Monoclinic Sr3PbGe2Se8 from first principles

Sr3PbGe2Se8 was derived from Sr2GeSe4 (Ama2) by replacing 25% of the Sr by Pb in an ordered pattern.

VASP relaxed the cell in r2SCAN, with PBE PAW potentials (Ge_d, Se, Sr_sv, Pb_d), a 500 eV cutoff, Gaussian smearing of 0.02 eV. That geometry also served for the hybrid HSE06 (VASP). A copy was also relaxed with PBEsol (VASP).

Computing times, on virtual CPUs of a shared AMD EPYC server
Method | k-points | One run
r2SCAN (VASP) | 3×5×5 | not given
r2SCAN (GPAW) | 3×5×5 | 14 min on 8 CPUs
PBEsol (VASP) | 3×5×5 | not given
HSE06 (VASP) | 2×3×3 | not given
One run is the wall time to compute the 14-atom cell from scratch, at fixed geometry with those k-points, plus any analysis of its bands, orbitals and charges, which differs between methods.

Spin-orbit coupling is left out of the properties listed below, though the crystal holds Pb.

The crystal is monoclinic, C2 (No. 5), with a = 10.619 Å, b = 7.559 Å, c = 10.196 Å, β = 90.6°. Its sites are Ge 4c (0.2314, 0.459, 0.7502); Se 4c (0.0717, 0.808, 0.2444), 4c (0.0701, 0.240, 0.7479), 4c (0.2786, 0.136, 0.0597), 4c (0.2766, 0.140, 0.4387); Pb 2a (0, 0.027, 0); Sr 2b (0, 0.996, 1/2), 4c (0.1941, 0.446, 0.2432). Ge has 4 Se at 2.36 to 2.38 Å; Pb has 6 Se at 3.08 to 3.13 Å.

Property | r2SCAN | HSE06 | PBEsol
Band gap (eV) | 1.94 | 2.43 | 1.41
Formation energy (eV/atom) | −1.260 | n/a | −1.075
Volume per atom (Å³) | 29.23 | n/a | 27.96
Harmonic-mean electron mass (m_e) | 0.662 | n/a | 0.579
Harmonic-mean hole mass (m_e) | 0.92 | n/a | 0.85

In r2SCAN the gap is indirect; the valence edge is mainly Se p; the conduction edge is mainly Se p and Ge s.

At 0 K, the machine-learned potential PET-OMAD-S finds no imaginary vibration in a supercell of 56 atoms.